Relaxed structures: Rb2NaLiZn2O4

In Rb2NaLiZn2O4, every Rb atom was replaced by K or Cs. Each began in the structure of Rb2NaLiZn2O4, and the atoms and the lattice relaxed within its symmetry.

Rb2NaLiZn2O4 (Cm), relaxed in r2SCAN+rVV10 (our DFT code):
{"group": "Cm", "cell": {"a": 11.89, "b": 3.426, "c": 8.557, "beta": 122.22}, "sites": [["Li", "2a", 0.1303, 0.5, 0.4456], ["Na", "2a", 0.3421, 0, 0.5687], ["O", "2a", 0.0617, 0.5, 0.8053], ["O", "2a", 0.1503, 0, 0.5532], ["O", "2a", 0.3564, 0.5, 0.4301], ["O", "2a", 0.4652, 0, 0.2004], ["Rb", "2a", 0.1648, 0, 0.1332], ["Rb", "2a", 0.3289, 0.5, 0.879], ["Zn", "2a", 0.0461, 0, 0.6739], ["Zn", "2a", 0.4543, 0.5, 0.3106]]}

Rb2NaLiZn2O4 (Cm), relaxed in AM05 (SIESTA):
{"group": "Cm", "cell": {"a": 12.252, "b": 3.45, "c": 8.717, "beta": 123.37}, "sites": [["Li", "2a", 0.1243, 0.5, 0.4517], ["Na", "2a", 0.3432, 0, 0.5662], ["O", "2a", 0.0663, 0.5, 0.8045], ["O", "2a", 0.1529, 0, 0.5566], ["O", "2a", 0.3604, 0.5, 0.4277], ["O", "2a", 0.4643, 0, 0.1999], ["Rb", "2a", 0.1639, 0, 0.1332], ["Rb", "2a", 0.3233, 0.5, 0.8804], ["Zn", "2a", 0.0474, 0, 0.671], ["Zn", "2a", 0.4539, 0.5, 0.3089]]}

K2NaLiZn2O4 (Cm), relaxed in PBEsol (our DFT code):
{"group": "Cm", "cell": {"a": 12.194, "b": 3.384, "c": 8.558, "beta": 125.85}, "sites": [["K", "2a", 0.1691, 0, 0.1261], ["K", "2a", 0.3195, 0.5, 0.8827], ["Li", "2a", 0.1263, 0.5, 0.4443], ["Na", "2a", 0.345, 0, 0.5741], ["O", "2a", 0.0754, 0.5, 0.8171], ["O", "2a", 0.1563, 0, 0.5632], ["O", "2a", 0.3545, 0.5, 0.4224], ["O", "2a", 0.4544, 0, 0.1892], ["Zn", "2a", 0.0518, 0, 0.6767], ["Zn", "2a", 0.4477, 0.5, 0.3041]]}

K2NaLiZn2O4 (Cm), relaxed in r2SCAN+rVV10 (our DFT code):
{"group": "Cm", "cell": {"a": 11.818, "b": 3.378, "c": 8.41, "beta": 124.34}, "sites": [["K", "2a", 0.1636, 0, 0.13], ["K", "2a", 0.3244, 0.5, 0.8806], ["Li", "2a", 0.1335, 0.5, 0.4375], ["Na", "2a", 0.346, 0, 0.578], ["O", "2a", 0.0721, 0.5, 0.8195], ["O", "2a", 0.1534, 0, 0.558], ["O", "2a", 0.3496, 0.5, 0.4239], ["O", "2a", 0.4576, 0, 0.1878], ["Zn", "2a", 0.0515, 0, 0.68], ["Zn", "2a", 0.4482, 0.5, 0.3047]]}

Cs2NaLiZn2O4 (Cm), relaxed in PBEsol (our DFT code):
{"group": "Cm", "cell": {"a": 12.209, "b": 3.498, "c": 8.777, "beta": 120.91}, "sites": [["Cs", "2a", 0.1675, 0, 0.1356], ["Cs", "2a", 0.3251, 0.5, 0.8792], ["Li", "2a", 0.1227, 0.5, 0.4564], ["Na", "2a", 0.3401, 0, 0.5603], ["O", "2a", 0.0565, 0.5, 0.7898], ["O", "2a", 0.1487, 0, 0.5498], ["O", "2a", 0.3654, 0.5, 0.4344], ["O", "2a", 0.4714, 0, 0.2131], ["Zn", "2a", 0.0423, 0, 0.6663], ["Zn", "2a", 0.4601, 0.5, 0.3151]]}

Cs2NaLiZn2O4 (Cm), relaxed in r2SCAN+rVV10 (our DFT code):
{"group": "Cm", "cell": {"a": 12.01, "b": 3.506, "c": 8.699, "beta": 119.44}, "sites": [["Cs", "2a", 0.1706, 0, 0.1371], ["Cs", "2a", 0.3291, 0.5, 0.8767], ["Li", "2a", 0.126, 0.5, 0.4547], ["Na", "2a", 0.3381, 0, 0.559], ["O", "2a", 0.0494, 0.5, 0.7877], ["O", "2a", 0.1467, 0, 0.5477], ["O", "2a", 0.3636, 0.5, 0.4366], ["O", "2a", 0.4747, 0, 0.2159], ["Zn", "2a", 0.0394, 0, 0.667], ["Zn", "2a", 0.4623, 0.5, 0.3176]]}

Cs2NaLiZn2O4 (Cm), relaxed in AM05 (SIESTA):
{"group": "Cm", "cell": {"a": 12.307, "b": 3.521, "c": 8.844, "beta": 121.17}, "sites": [["Cs", "2a", 0.1672, 0, 0.1385], ["Cs", "2a", 0.3243, 0.5, 0.8779], ["Li", "2a", 0.1214, 0.5, 0.4567], ["Na", "2a", 0.3417, 0, 0.5613], ["O", "2a", 0.059, 0.5, 0.7908], ["O", "2a", 0.1489, 0, 0.549], ["O", "2a", 0.3658, 0.5, 0.4347], ["O", "2a", 0.4694, 0, 0.2111], ["Zn", "2a", 0.0431, 0, 0.6653], ["Zn", "2a", 0.4592, 0.5, 0.3148]]}

K2NaLiZn2O4 (Cm), held on the lattice of Rb2NaLiZn2O4, relaxed in r2SCAN (our DFT code):
{"group": "Cm", "cell": {"a": 12.058, "b": 3.438, "c": 8.642, "beta": 122.61}, "sites": [["K", "2a", 0.1651, 0, 0.1319], ["K", "2a", 0.3188, 0.5, 0.8828], ["Li", "2a", 0.129, 0.5, 0.4492], ["Na", "2a", 0.3433, 0, 0.5675], ["O", "2a", 0.0667, 0.5, 0.8069], ["O", "2a", 0.1532, 0, 0.5578], ["O", "2a", 0.3577, 0.5, 0.4258], ["O", "2a", 0.465, 0, 0.1977], ["Zn", "2a", 0.0478, 0, 0.6734], ["Zn", "2a", 0.4534, 0.5, 0.307]]}

K2NaLiZn2O4 (Cm), held on the lattice of Rb2NaLiZn2O4, relaxed in PBEsol (our DFT code):
{"group": "Cm", "cell": {"a": 12.154, "b": 3.428, "c": 8.653, "beta": 123.44}, "sites": [["K", "2a", 0.1688, 0, 0.1295], ["K", "2a", 0.3166, 0.5, 0.8836], ["Li", "2a", 0.1263, 0.5, 0.4498], ["Na", "2a", 0.3437, 0, 0.5687], ["O", "2a", 0.07, 0.5, 0.8089], ["O", "2a", 0.1545, 0, 0.5599], ["O", "2a", 0.3581, 0.5, 0.425], ["O", "2a", 0.461, 0, 0.1954], ["Zn", "2a", 0.0489, 0, 0.6732], ["Zn", "2a", 0.452, 0.5, 0.3061]]}

K2NaLiZn2O4 (Cm), held on the lattice of Rb2NaLiZn2O4, relaxed in r2SCAN+rVV10 (our DFT code):
{"group": "Cm", "cell": {"a": 11.883, "b": 3.426, "c": 8.557, "beta": 122.19}, "sites": [["K", "2a", 0.1649, 0, 0.1324], ["K", "2a", 0.3216, 0.5, 0.8834], ["Li", "2a", 0.1324, 0.5, 0.4441], ["Na", "2a", 0.3441, 0, 0.571], ["O", "2a", 0.0662, 0.5, 0.8097], ["O", "2a", 0.1518, 0, 0.5554], ["O", "2a", 0.3538, 0.5, 0.4256], ["O", "2a", 0.464, 0, 0.1952], ["Zn", "2a", 0.0482, 0, 0.6754], ["Zn", "2a", 0.4529, 0.5, 0.3077]]}
